Relaxed structures: CuAlS2

A uniaxial stress strained CuAlS2 along [001]. Positive strain is tensile. The atoms and the rest of the lattice relaxed, so that the only stress is the imposed one.

CuAlS2 (I-42d), relaxed in PBEsol+D3(BJ)+U (VASP):
{"group": "I-42d", "cell": {"a": 5.224, "c": 10.323}, "sites": [["Al", "4b", 0, 0, 0.5], ["Cu", "4a", 0, 0, 0], ["S", "8d", 0.2478, 0.75, 0.625]]}

CuAlS2 (I-42d), +1% uniaxial strain along [001], relaxed in r2SCAN (our DFT code):
{"group": "I-42d", "cell": {"a": 5.274, "c": 10.582}, "sites": [["Al", "4b", 0, 0, 0.5], ["Cu", "4a", 0, 0, 0], ["S", "8d", 0.2433, 0.75, 0.625]]}

CuAlS2 (I-42d), +1% uniaxial strain along [001], relaxed in PBEsol (our DFT code):
{"group": "I-42d", "cell": {"a": 5.233, "c": 10.567}, "sites": [["Al", "4b", 0, 0, 0.5], ["Cu", "4a", 0, 0, 0], ["S", "8d", 0.2486, 0.75, 0.625]]}

CuAlS2 (I-42d), +1% uniaxial strain along [001], relaxed in PBEsol+D3(BJ)+U (VASP):
{"group": "I-42d", "cell": {"a": 5.203, "c": 10.423}, "sites": [["Al", "4b", 0, 0, 0.5], ["Cu", "4a", 0, 0, 0], ["S", "8d", 0.2479, 0.75, 0.625]]}

CuAlS2 (I-42d), +1% uniaxial strain along [001], relaxed in mBEEF (VASP):
{"group": "I-42d", "cell": {"a": 5.307, "c": 10.524}, "sites": [["Al", "4b", 0, 0, 0.5], ["Cu", "4a", 0, 0, 0], ["S", "8d", 0.2393, 0.75, 0.625]]}

CuAlS2 (I-42d), +1% uniaxial strain along [001], relaxed in r2SCAN+D3(BJ) (our DFT code):
{"group": "I-42d", "cell": {"a": 5.245, "c": 10.535}, "sites": [["Al", "4b", 0, 0, 0.5], ["Cu", "4a", 0, 0, 0], ["S", "8d", 0.244, 0.75, 0.625]]}

CuAlS2 (I-42d), +2% uniaxial strain along [001], relaxed in r2SCAN (our DFT code):
{"group": "I-42d", "cell": {"a": 5.254, "c": 10.687}, "sites": [["Al", "4b", 0, 0, 0.5], ["Cu", "4a", 0, 0, 0], ["S", "8d", 0.2434, 0.75, 0.625]]}

CuAlS2 (I-42d), +2% uniaxial strain along [001], relaxed in PBEsol (our DFT code):
{"group": "I-42d", "cell": {"a": 5.213, "c": 10.671}, "sites": [["Al", "4b", 0, 0, 0.5], ["Cu", "4a", 0, 0, 0], ["S", "8d", 0.2487, 0.75, 0.625]]}

CuAlS2 (I-42d), +2% uniaxial strain along [001], relaxed in PBEsol+D3(BJ)+U (VASP):
{"group": "I-42d", "cell": {"a": 5.182, "c": 10.527}, "sites": [["Al", "4b", 0, 0, 0.5], ["Cu", "4a", 0, 0, 0], ["S", "8d", 0.248, 0.75, 0.625]]}

CuAlS2 (I-42d), +2% uniaxial strain along [001], relaxed in mBEEF (VASP):
{"group": "I-42d", "cell": {"a": 5.286, "c": 10.628}, "sites": [["Al", "4b", 0, 0, 0.5], ["Cu", "4a", 0, 0, 0], ["S", "8d", 0.2394, 0.75, 0.625]]}

CuAlS2 (I-42d), +2% uniaxial strain along [001], relaxed in r2SCAN+D3(BJ) (our DFT code):
{"group": "I-42d", "cell": {"a": 5.225, "c": 10.639}, "sites": [["Al", "4b", 0, 0, 0.5], ["Cu", "4a", 0, 0, 0], ["S", "8d", 0.2441, 0.75, 0.625]]}

CuAlS2 (I-42d), +3% uniaxial strain along [001], relaxed in r2SCAN (our DFT code):
{"group": "I-42d", "cell": {"a": 5.234, "c": 10.792}, "sites": [["Al", "4b", 0, 0, 0.5], ["Cu", "4a", 0, 0, 0], ["S", "8d", 0.2435, 0.75, 0.625]]}

CuAlS2 (I-42d), +3% uniaxial strain along [001], relaxed in PBEsol (our DFT code):
{"group": "I-42d", "cell": {"a": 5.193, "c": 10.776}, "sites": [["Al", "4b", 0, 0, 0.5], ["Cu", "4a", 0, 0, 0], ["S", "8d", 0.2488, 0.75, 0.625]]}

CuAlS2 (I-42d), +3% uniaxial strain along [001], relaxed in PBEsol+D3(BJ)+U (VASP):
{"group": "I-42d", "cell": {"a": 5.162, "c": 10.63}, "sites": [["Al", "4b", 0, 0, 0.5], ["Cu", "4a", 0, 0, 0], ["S", "8d", 0.2481, 0.75, 0.625]]}

CuAlS2 (I-42d), +3% uniaxial strain along [001], relaxed in mBEEF (VASP):
{"group": "I-42d", "cell": {"a": 5.266, "c": 10.733}, "sites": [["Al", "4b", 0, 0, 0.5], ["Cu", "4a", 0, 0, 0], ["S", "8d", 0.2395, 0.75, 0.625]]}

CuAlS2 (I-42d), +3% uniaxial strain along [001], relaxed in r2SCAN+D3(BJ) (our DFT code):
{"group": "I-42d", "cell": {"a": 5.205, "c": 10.744}, "sites": [["Al", "4b", 0, 0, 0.5], ["Cu", "4a", 0, 0, 0], ["S", "8d", 0.2442, 0.75, 0.625]]}

CuAlS2 (I-42d), +3% uniaxial strain along [001], other dimensions held, relaxed in r2SCAN (our DFT code):
{"group": "I-42d", "cell": {"a": 5.295, "c": 10.792}, "sites": [["Al", "4b", 0, 0, 0.5], ["Cu", "4a", 0, 0, 0], ["S", "8d", 0.2421, 0.75, 0.625]]}

CuAlS2 (I-42d), +3% uniaxial strain along [001], other dimensions held, relaxed in PBEsol (our DFT code):
{"group": "I-42d", "cell": {"a": 5.254, "c": 10.776}, "sites": [["Al", "4b", 0, 0, 0.5], ["Cu", "4a", 0, 0, 0], ["S", "8d", 0.2478, 0.75, 0.625]]}

CuAlS2 (I-42d), +3% uniaxial strain along [001], other dimensions held, relaxed in PBEsol+D3(BJ)+U (VASP):
{"group": "I-42d", "cell": {"a": 5.223, "c": 10.63}, "sites": [["Al", "4b", 0, 0, 0.5], ["Cu", "4a", 0, 0, 0], ["S", "8d", 0.2467, 0.75, 0.625]]}

CuAlS2 (I-42d), +3% uniaxial strain along [001], other dimensions held, relaxed in mBEEF (VASP):
{"group": "I-42d", "cell": {"a": 5.328, "c": 10.733}, "sites": [["Al", "4b", 0, 0, 0.5], ["Cu", "4a", 0, 0, 0], ["S", "8d", 0.2379, 0.75, 0.625]]}

CuAlS2 (I-42d), +3% uniaxial strain along [001], other dimensions held, relaxed in r2SCAN+D3(BJ) (our DFT code):
{"group": "I-42d", "cell": {"a": 5.266, "c": 10.744}, "sites": [["Al", "4b", 0, 0, 0.5], ["Cu", "4a", 0, 0, 0], ["S", "8d", 0.2429, 0.75, 0.625]]}
